Relaxed structures: NaLa2RuO6

In NaLa2RuO6, one Na atom in 4 was replaced by Li, Mg or Ca. All runs used one cell of 40 atoms, in which the atoms and the lattice relaxed.

NaLa2RuO6 (P21/c), spin-polarized, not the ground state, relaxed in r2SCAN:
{"group": "P2_1/c", "cell": {"a": 5.604, "b": 5.93, "c": 9.744, "beta": 124.61}, "sites": [["La", "4e", 0.2317, 0.0641, 0.7476], ["Na", "2a", 0, 0, 0], ["O", "4e", 0.1657, 0.1759, 0.4518], ["O", "4e", 0.2693, 0.7221, 0.4393], ["O", "4e", 0.3748, 0.0411, 0.2693], ["Ru", "2d", 0.5, 0, 0.5]]}

NaLa2RuO6 (P21/c), spin-polarized, not the ground state, relaxed in PBEsol:
{"group": "P2_1/c", "cell": {"a": 5.553, "b": 5.931, "c": 9.655, "beta": 124.48}, "sites": [["La", "4e", 0.2292, 0.0679, 0.7473], ["Na", "2a", 0, 0, 0], ["O", "4e", 0.1623, 0.1742, 0.4511], ["O", "4e", 0.2689, 0.7219, 0.4364], ["O", "4e", 0.379, 0.044, 0.2692], ["Ru", "2d", 0.5, 0, 0.5]]}

NaLa2RuO6 (P21/c), spin-polarized, not the ground state, relaxed in r2SCAN+D3(BJ)-ATM:
{"group": "P2_1/c", "cell": {"a": 5.591, "b": 5.909, "c": 9.72, "beta": 124.62}, "sites": [["La", "4e", 0.2321, 0.0638, 0.7478], ["Na", "2a", 0, 0, 0], ["O", "4e", 0.1656, 0.1766, 0.452], ["O", "4e", 0.2695, 0.7215, 0.4404], ["O", "4e", 0.3731, 0.0397, 0.2687], ["Ru", "2d", 0.5, 0, 0.5]]}

NaLa2RuO6 (P21/c), spin-polarized, not the ground state, relaxed in HSE06:
{"group": "P2_1/c", "cell": {"a": 5.593, "b": 5.932, "c": 9.729, "beta": 124.55}, "sites": [["La", "4e", 0.2305, 0.065, 0.7472], ["Na", "2a", 0, 0, 0], ["O", "4e", 0.1667, 0.1736, 0.4511], ["O", "4e", 0.2692, 0.7244, 0.4364], ["O", "4e", 0.3804, 0.0445, 0.2718], ["Ru", "2d", 0.5, 0, 0.5]]}

NaLa2RuO6 (P21/c), spin-polarized, not the ground state, relaxed in HISS:
{"group": "P2_1/c", "cell": {"a": 5.586, "b": 5.911, "c": 9.697, "beta": 124.6}, "sites": [["La", "4e", 0.2318, 0.0643, 0.7477], ["Na", "2a", 0, 0, 0], ["O", "4e", 0.169, 0.1735, 0.4521], ["O", "4e", 0.2711, 0.7249, 0.4386], ["O", "4e", 0.3776, 0.0425, 0.2718], ["Ru", "2d", 0.5, 0, 0.5]]}

Li substituting for Na in NaLa2RuO6 (P21/c), 1 in 4, spin-polarized, not the ground state, relaxed in r2SCAN:
{"group": "P-1", "cell": {"a": 8.109, "b": 8.12, "c": 9.706, "alpha": 113.21, "beta": 113.08, "gamma": 92.92}, "sites": [["La", "2i", 0.0878, 0.6504, 0.2474], ["La", "2i", 0.1027, 0.1632, 0.2525], ["La", "2i", 0.3984, 0.3321, 0.7463], ["La", "2i", 0.4139, 0.8537, 0.7485], ["Li", "1f", 0.5, 0, 0.5], ["Na", "1g", 0, 0.5, 0.5], ["Na", "2i", 0.2523, 0.2514, 0.0018], ["O", "2i", 0.0038, 0.3278, 0.0442], ["O", "2i", 0.0519, 0.0839, 0.7331], ["O", "2i", 0.076, 0.2557, 0.5476], ["O", "2i", 0.1675, 0.7066, 0.7707], ["O", "2i", 0.2255, 0.0068, 0.0596], ["O", "2i", 0.2434, 0.5198, 0.4375], ["O", "2i", 0.2566, 0.9754, 0.5509], ["O", "2i", 0.2777, 0.4991, 0.9468], ["O", "2i", 0.34, 0.8083, 0.2413], ["O", "2i", 0.4265, 0.2419, 0.4544], ["O", "2i", 0.4581, 0.4162, 0.2692], ["O", "2i", 0.493, 0.1698, 0.9497], ["Ru", "1b", 0, 0, 0.5], ["Ru", "1h", 0.5, 0.5, 0.5], ["Ru", "2i", 0.2515, 0.7525, 0.0025]]}

Li substituting for Na in NaLa2RuO6 (P21/c), 1 in 4, spin-polarized, not the ground state, relaxed in PBEsol:
{"group": "P-1", "cell": {"a": 8.075, "b": 8.088, "c": 9.612, "alpha": 113.0, "beta": 112.83, "gamma": 93.56}, "sites": [["La", "2i", 0.0847, 0.6519, 0.2471], ["La", "2i", 0.1014, 0.1666, 0.2528], ["La", "2i", 0.3994, 0.3284, 0.746], ["La", "2i", 0.4178, 0.8529, 0.7484], ["Li", "1f", 0.5, 0, 0.5], ["Na", "1g", 0, 0.5, 0.5], ["Na", "2i", 0.2526, 0.2518, 0.0022], ["O", "2i", 0.0044, 0.3308, 0.0447], ["O", "2i", 0.0492, 0.0837, 0.7338], ["O", "2i", 0.0793, 0.2565, 0.5483], ["O", "2i", 0.1684, 0.7102, 0.7707], ["O", "2i", 0.2253, 0.0072, 0.0623], ["O", "2i", 0.2431, 0.5199, 0.4343], ["O", "2i", 0.2565, 0.9745, 0.5526], ["O", "2i", 0.2782, 0.4993, 0.9446], ["O", "2i", 0.3404, 0.807, 0.2426], ["O", "2i", 0.4237, 0.2409, 0.4536], ["O", "2i", 0.4621, 0.4171, 0.2691], ["O", "2i", 0.4918, 0.1668, 0.9488], ["Ru", "1b", 0, 0, 0.5], ["Ru", "1h", 0.5, 0.5, 0.5], ["Ru", "2i", 0.2518, 0.7528, 0.0029]]}

Li substituting for Na in NaLa2RuO6 (P21/c), 1 in 4, spin-polarized, not the ground state, relaxed in r2SCAN+D3(BJ)-ATM:
{"group": "P-1", "cell": {"a": 8.083, "b": 8.095, "c": 9.685, "alpha": 113.24, "beta": 113.12, "gamma": 92.8}, "sites": [["La", "2i", 0.0884, 0.6502, 0.2475], ["La", "2i", 0.1028, 0.1623, 0.2525], ["La", "2i", 0.3981, 0.3327, 0.7466], ["La", "2i", 0.4132, 0.8538, 0.7482], ["Li", "1f", 0.5, 0, 0.5], ["Na", "1g", 0, 0.5, 0.5], ["Na", "2i", 0.2524, 0.2516, 0.002], ["O", "2i", 0.0041, 0.3271, 0.0438], ["O", "2i", 0.0538, 0.0842, 0.7338], ["O", "2i", 0.0753, 0.2561, 0.5473], ["O", "2i", 0.1673, 0.705, 0.7702], ["O", "2i", 0.2253, 0.0072, 0.0586], ["O", "2i", 0.2429, 0.5197, 0.4381], ["O", "2i", 0.257, 0.9754, 0.5497], ["O", "2i", 0.2779, 0.4988, 0.9479], ["O", "2i", 0.3404, 0.81, 0.2419], ["O", "2i", 0.4273, 0.2415, 0.4547], ["O", "2i", 0.4571, 0.4161, 0.2688], ["O", "2i", 0.4926, 0.1703, 0.95], ["Ru", "1b", 0, 0, 0.5], ["Ru", "1h", 0.5, 0.5, 0.5], ["Ru", "2i", 0.2515, 0.7526, 0.0026]]}

Li substituting for Na in NaLa2RuO6 (P21/c), 1 in 4, spin-polarized, not the ground state, relaxed in HSE06:
{"group": "P-1", "cell": {"a": 8.108, "b": 8.118, "c": 9.684, "alpha": 113.15, "beta": 112.98, "gamma": 93.14}, "sites": [["La", "2i", 0.0866, 0.6507, 0.2471], ["La", "2i", 0.1023, 0.1645, 0.2528], ["La", "2i", 0.3986, 0.3308, 0.746], ["La", "2i", 0.4158, 0.8536, 0.7487], ["Li", "1f", 0.5, 0, 0.5], ["Na", "1g", 0, 0.5, 0.5], ["Na", "2i", 0.2524, 0.2514, 0.0019], ["O", "2i", 0.0019, 0.3287, 0.0448], ["O", "2i", 0.0474, 0.0831, 0.731], ["O", "2i", 0.0773, 0.254, 0.5482], ["O", "2i", 0.1689, 0.7111, 0.7731], ["O", "2i", 0.2266, 0.0056, 0.0624], ["O", "2i", 0.2447, 0.5188, 0.4348], ["O", "2i", 0.2552, 0.9759, 0.5535], ["O", "2i", 0.2768, 0.5003, 0.9442], ["O", "2i", 0.3391, 0.8037, 0.2391], ["O", "2i", 0.4253, 0.2435, 0.4533], ["O", "2i", 0.4625, 0.4174, 0.2715], ["O", "2i", 0.4943, 0.169, 0.9486], ["Ru", "1b", 0, 0, 0.5], ["Ru", "1h", 0.5, 0.5, 0.5], ["Ru", "2i", 0.2516, 0.7522, 0.0024]]}

Li substituting for Na in NaLa2RuO6 (P21/c), 1 in 4, spin-polarized, not the ground state, relaxed in HISS:
{"group": "P-1", "cell": {"a": 8.087, "b": 8.097, "c": 9.655, "alpha": 113.19, "beta": 113.05, "gamma": 92.99}, "sites": [["La", "2i", 0.0875, 0.6506, 0.2475], ["La", "2i", 0.1025, 0.1636, 0.2523], ["La", "2i", 0.3987, 0.3323, 0.7465], ["La", "2i", 0.4143, 0.8535, 0.7486], ["Li", "1f", 0.5, 0, 0.5], ["Na", "1g", 0, 0.5, 0.5], ["Na", "2i", 0.2522, 0.2512, 0.0016], ["O", "2i", 0.0009, 0.3274, 0.0439], ["O", "2i", 0.0493, 0.0832, 0.7307], ["O", "2i", 0.0758, 0.2529, 0.5473], ["O", "2i", 0.1682, 0.7085, 0.773], ["O", "2i", 0.226, 0.0043, 0.06], ["O", "2i", 0.2459, 0.5195, 0.4372], ["O", "2i", 0.254, 0.9758, 0.552], ["O", "2i", 0.2772, 0.5013, 0.9462], ["O", "2i", 0.3393, 0.8057, 0.2386], ["O", "2i", 0.4266, 0.245, 0.4546], ["O", "2i", 0.4598, 0.4166, 0.2715], ["O", "2i", 0.4958, 0.1703, 0.9502], ["Ru", "1b", 0, 0, 0.5], ["Ru", "1h", 0.5, 0.5, 0.5], ["Ru", "2i", 0.2515, 0.7523, 0.0023]]}

Mg substituting for Na in NaLa2RuO6 (P21/c), 1 in 4, spin-polarized, not the ground state, relaxed in r2SCAN:
{"group": "P-1", "cell": {"a": 8.088, "b": 8.088, "c": 9.74, "alpha": 113.4, "beta": 113.47, "gamma": 92.33}, "sites": [["La", "2i", 0.1447, 0.0897, 0.2496], ["La", "2i", 0.1581, 0.6043, 0.2528], ["La", "2i", 0.3368, 0.9006, 0.7531], ["La", "2i", 0.3512, 0.4106, 0.7453], ["Mg", "1f", 0.5, 0, 0.5], ["Na", "1g", 0, 0.5, 0.5], ["Na", "2i", 0.2502, 0.253, 0.0025], ["O", "2i", 0.0222, 0.2097, 0.4491], ["O", "2i", 0.0445, 0.7239, 0.0533], ["O", "2i", 0.1061, 0.573, 0.7738], ["O", "2i", 0.1738, 0.954, 0.9535], ["O", "2i", 0.1753, 0.1549, 0.7329], ["O", "2i", 0.2178, 0.9303, 0.4527], ["O", "2i", 0.3034, 0.582, 0.5651], ["O", "2i", 0.3111, 0.3546, 0.27], ["O", "2i", 0.3332, 0.553, 0.0618], ["O", "2i", 0.4054, 0.9354, 0.2487], ["O", "2i", 0.4619, 0.7837, 0.9591], ["O", "2i", 0.4763, 0.2782, 0.5444], ["Ru", "1b", 0, 0, 0.5], ["Ru", "1h", 0.5, 0.5, 0.5], ["Ru", "2i", 0.2538, 0.7518, 0.0066]]}

Mg substituting for Na in NaLa2RuO6 (P21/c), 1 in 4, spin-polarized, not the ground state, relaxed in PBEsol:
{"group": "P-1", "cell": {"a": 8.046, "b": 8.052, "c": 9.671, "alpha": 113.22, "beta": 113.3, "gamma": 92.85}, "sites": [["La", "2i", 0.0805, 0.6477, 0.2449], ["La", "2i", 0.1033, 0.1665, 0.2529], ["La", "2i", 0.3972, 0.3369, 0.7521], ["La", "2i", 0.4098, 0.8509, 0.7497], ["Mg", "1f", 0.5, 0, 0.5], ["Na", "1g", 0, 0.5, 0.5], ["Na", "2i", 0.2525, 0.2503, 0.0031], ["O", "2i", 0.0041, 0.3281, 0.0413], ["O", "2i", 0.0546, 0.0791, 0.7334], ["O", "2i", 0.0757, 0.2601, 0.5517], ["O", "2i", 0.1673, 0.7034, 0.7729], ["O", "2i", 0.2273, 0.0095, 0.0633], ["O", "2i", 0.2393, 0.5161, 0.4318], ["O", "2i", 0.2643, 0.9773, 0.5495], ["O", "2i", 0.2808, 0.4992, 0.9518], ["O", "2i", 0.3433, 0.8119, 0.2496], ["O", "2i", 0.4297, 0.2341, 0.4537], ["O", "2i", 0.4626, 0.4169, 0.2699], ["O", "2i", 0.4899, 0.1674, 0.9468], ["Ru", "1b", 0, 0, 0.5], ["Ru", "1h", 0.5, 0.5, 0.5], ["Ru", "2i", 0.2528, 0.7549, 0.0068]]}

Mg substituting for Na in NaLa2RuO6 (P21/c), 1 in 4, spin-polarized, not the ground state, relaxed in r2SCAN+D3(BJ)-ATM:
{"group": "P-1", "cell": {"a": 8.066, "b": 8.066, "c": 9.718, "alpha": 113.49, "beta": 113.43, "gamma": 92.27}, "sites": [["La", "2i", 0.0896, 0.1487, 0.2546], ["La", "2i", 0.1039, 0.6578, 0.2528], ["La", "2i", 0.4003, 0.8373, 0.753], ["La", "2i", 0.4101, 0.3557, 0.7507], ["Mg", "1f", 0.5, 0, 0.5], ["Na", "1g", 0, 0.5, 0.5], ["Na", "2i", 0.2471, 0.2497, 0.9976], ["O", "2i", 0.0519, 0.8325, 0.0609], ["O", "2i", 0.0738, 0.6058, 0.7732], ["O", "2i", 0.0817, 0.8023, 0.5642], ["O", "2i", 0.146, 0.1879, 0.7306], ["O", "2i", 0.2222, 0.0235, 0.4556], ["O", "2i", 0.2236, 0.5437, 0.0527], ["O", "2i", 0.2836, 0.9624, 0.9593], ["O", "2i", 0.2898, 0.4778, 0.5504], ["O", "2i", 0.345, 0.3251, 0.2667], ["O", "2i", 0.4307, 0.7183, 0.453], ["O", "2i", 0.4347, 0.9055, 0.2489], ["O", "2i", 0.455, 0.6742, 0.9542], ["Ru", "1b", 0, 0, 0.5], ["Ru", "1h", 0.5, 0.5, 0.5], ["Ru", "2i", 0.2517, 0.7537, 0.0066]]}

Mg substituting for Na in NaLa2RuO6 (P21/c), 1 in 4, spin-polarized, not the ground state, relaxed in HSE06:
{"group": "P-1", "cell": {"a": 8.084, "b": 8.101, "c": 9.716, "alpha": 113.42, "beta": 113.2, "gamma": 92.76}, "sites": [["La", "2i", 0.0853, 0.147, 0.2586], ["La", "2i", 0.1031, 0.6651, 0.2551], ["La", "2i", 0.3992, 0.8382, 0.753], ["La", "2i", 0.4109, 0.3516, 0.7516], ["Mg", "1f", 0.5, 0, 0.5], ["Na", "1g", 0, 0.5, 0.5], ["Na", "2i", 0.248, 0.251, 0.0013], ["O", "2i", 0.0575, 0.8346, 0.0667], ["O", "2i", 0.0689, 0.6066, 0.7771], ["O", "2i", 0.0863, 0.8006, 0.5657], ["O", "2i", 0.1456, 0.1872, 0.7297], ["O", "2i", 0.2245, 0.5474, 0.0554], ["O", "2i", 0.2259, 0.0253, 0.4555], ["O", "2i", 0.2829, 0.9582, 0.9584], ["O", "2i", 0.2968, 0.4781, 0.5534], ["O", "2i", 0.3484, 0.319, 0.2719], ["O", "2i", 0.4276, 0.7097, 0.449], ["O", "2i", 0.4373, 0.9034, 0.2468], ["O", "2i", 0.4493, 0.6715, 0.9512], ["Ru", "1b", 0, 0, 0.5], ["Ru", "1h", 0.5, 0.5, 0.5], ["Ru", "2i", 0.2498, 0.7525, 0.0062]]}

Mg substituting for Na in NaLa2RuO6 (P21/c), 1 in 4, spin-polarized, not the ground state, relaxed in HISS:
{"group": "P-1", "cell": {"a": 8.064, "b": 8.084, "c": 9.679, "alpha": 113.47, "beta": 113.3, "gamma": 92.55}, "sites": [["La", "2i", 0.0801, 0.6501, 0.2481], ["La", "2i", 0.1014, 0.161, 0.2546], ["La", "2i", 0.3912, 0.3356, 0.7483], ["La", "2i", 0.4037, 0.8536, 0.7474], ["Mg", "1f", 0.5, 0, 0.5], ["Na", "1g", 0, 0.5, 0.5], ["Na", "2i", 0.255, 0.2524, 0.0068], ["O", "2i", 0.0008, 0.6756, 0.961], ["O", "2i", 0.0617, 0.0801, 0.7332], ["O", "2i", 0.0754, 0.2638, 0.5507], ["O", "2i", 0.1671, 0.7048, 0.777], ["O", "2i", 0.2286, 0.0059, 0.0629], ["O", "2i", 0.2441, 0.5132, 0.4308], ["O", "2i", 0.2679, 0.9746, 0.5453], ["O", "2i", 0.2789, 0.5029, 0.953], ["O", "2i", 0.3418, 0.811, 0.2466], ["O", "2i", 0.4316, 0.2406, 0.455], ["O", "2i", 0.468, 0.4162, 0.2747], ["O", "2i", 0.4953, 0.171, 0.9476], ["Ru", "1b", 0, 0, 0.5], ["Ru", "1h", 0.5, 0.5, 0.5], ["Ru", "2i", 0.2521, 0.7547, 0.0073]]}

Ca substituting for Na in NaLa2RuO6 (P21/c), 1 in 4, spin-polarized, not the ground state, relaxed in r2SCAN:
{"group": "P-1", "cell": {"a": 8.16, "b": 8.166, "c": 9.814, "alpha": 112.93, "beta": 113.44, "gamma": 92.87}, "sites": [["Ca", "1f", 0.5, 0, 0.5], ["La", "2i", 0.0754, 0.6425, 0.2432], ["La", "2i", 0.1003, 0.1674, 0.2481], ["La", "2i", 0.3983, 0.3441, 0.7565], ["La", "2i", 0.4125, 0.8505, 0.758], ["Na", "1g", 0, 0.5, 0.5], ["Na", "2i", 0.2488, 0.2475, 0.9995], ["O", "2i", 0.0054, 0.3288, 0.0451], ["O", "2i", 0.0406, 0.0775, 0.7285], ["O", "2i", 0.0784, 0.2577, 0.5538], ["O", "2i", 0.1664, 0.7012, 0.7702], ["O", "2i", 0.2262, 0.0053, 0.0605], ["O", "2i", 0.2437, 0.5198, 0.435], ["O", "2i", 0.2592, 0.9789, 0.563], ["O", "2i", 0.2773, 0.4945, 0.945], ["O", "2i", 0.3329, 0.7919, 0.2342], ["O", "2i", 0.422, 0.2416, 0.4489], ["O", "2i", 0.4599, 0.4166, 0.2701], ["O", "2i", 0.4936, 0.1704, 0.9519], ["Ru", "1b", 0, 0, 0.5], ["Ru", "1h", 0.5, 0.5, 0.5], ["Ru", "2i", 0.2507, 0.751, 0.0029]]}

Ca substituting for Na in NaLa2RuO6 (P21/c), 1 in 4, spin-polarized, not the ground state, relaxed in PBEsol:
{"group": "P-1", "cell": {"a": 8.121, "b": 8.123, "c": 9.731, "alpha": 113.22, "beta": 112.8, "gamma": 93.34}, "sites": [["Ca", "1f", 0.5, 0, 0.5], ["La", "2i", 0.1438, 0.5737, 0.244], ["La", "2i", 0.1596, 0.1016, 0.2446], ["La", "2i", 0.3297, 0.3989, 0.75], ["La", "2i", 0.3494, 0.9146, 0.7575], ["Na", "1g", 0, 0.5, 0.5], ["Na", "2i", 0.2523, 0.2513, 0.0002], ["O", "2i", 0.0048, 0.2228, 0.0569], ["O", "2i", 0.0198, 0.7429, 0.4327], ["O", "2i", 0.0826, 0.0373, 0.7302], ["O", "2i", 0.1694, 0.4941, 0.954], ["O", "2i", 0.2046, 0.6662, 0.7703], ["O", "2i", 0.241, 0.4192, 0.4455], ["O", "2i", 0.2598, 0.0793, 0.5515], ["O", "2i", 0.2896, 0.833, 0.2344], ["O", "2i", 0.3317, 0.0072, 0.0492], ["O", "2i", 0.4225, 0.4619, 0.2709], ["O", "2i", 0.4786, 0.7598, 0.5644], ["O", "2i", 0.4946, 0.2732, 0.9368], ["Ru", "1b", 0, 0, 0.5], ["Ru", "1h", 0.5, 0.5, 0.5], ["Ru", "2i", 0.2513, 0.7506, 0.0029]]}

Ca substituting for Na in NaLa2RuO6 (P21/c), 1 in 4, spin-polarized, not the ground state, relaxed in r2SCAN+D3(BJ)-ATM:
{"group": "P-1", "cell": {"a": 8.139, "b": 8.145, "c": 9.791, "alpha": 112.91, "beta": 113.46, "gamma": 92.86}, "sites": [["Ca", "1f", 0.5, 0, 0.5], ["La", "2i", 0.0754, 0.6421, 0.2429], ["La", "2i", 0.1, 0.1672, 0.2476], ["La", "2i", 0.3986, 0.3446, 0.7569], ["La", "2i", 0.4126, 0.8505, 0.7583], ["Na", "1g", 0, 0.5, 0.5], ["Na", "2i", 0.2487, 0.2474, 0.9994], ["O", "2i", 0.0059, 0.3286, 0.0448], ["O", "2i", 0.0417, 0.0779, 0.7289], ["O", "2i", 0.078, 0.2576, 0.5532], ["O", "2i", 0.1663, 0.6998, 0.7696], ["O", "2i", 0.226, 0.0056, 0.0598], ["O", "2i", 0.2436, 0.5202, 0.4361], ["O", "2i", 0.2591, 0.9789, 0.5625], ["O", "2i", 0.2775, 0.4939, 0.9455], ["O", "2i", 0.3328, 0.7925, 0.2345], ["O", "2i", 0.422, 0.2415, 0.4491], ["O", "2i", 0.4582, 0.4163, 0.2695], ["O", "2i", 0.493, 0.1707, 0.9521], ["Ru", "1b", 0, 0, 0.5], ["Ru", "1h", 0.5, 0.5, 0.5], ["Ru", "2i", 0.2508, 0.7509, 0.0028]]}

Ca substituting for Na in NaLa2RuO6 (P21/c), 1 in 4, spin-polarized, not the ground state, relaxed in HSE06:
{"group": "P-1", "cell": {"a": 8.154, "b": 8.156, "c": 9.815, "alpha": 113.59, "beta": 112.78, "gamma": 92.99}, "sites": [["Ca", "1f", 0.5, 0, 0.5], ["La", "2i", 0.1412, 0.5729, 0.2398], ["La", "2i", 0.1572, 0.1002, 0.2399], ["La", "2i", 0.3324, 0.4003, 0.7549], ["La", "2i", 0.3524, 0.9143, 0.761], ["Na", "1g", 0, 0.5, 0.5], ["Na", "2i", 0.252, 0.2505, 0.9999], ["O", "2i", 0.0048, 0.2217, 0.0554], ["O", "2i", 0.0154, 0.744, 0.4292], ["O", "2i", 0.0796, 0.0325, 0.725], ["O", "2i", 0.171, 0.4945, 0.9554], ["O", "2i", 0.2053, 0.667, 0.7726], ["O", "2i", 0.2438, 0.4228, 0.4426], ["O", "2i", 0.2571, 0.0766, 0.5535], ["O", "2i", 0.29, 0.8324, 0.2328], ["O", "2i", 0.3313, 0.0063, 0.0479], ["O", "2i", 0.4256, 0.4644, 0.2752], ["O", "2i", 0.4827, 0.7591, 0.5668], ["O", "2i", 0.4937, 0.2736, 0.9375], ["Ru", "1b", 0, 0, 0.5], ["Ru", "1h", 0.5, 0.5, 0.5], ["Ru", "2i", 0.2521, 0.7501, 0.003]]}
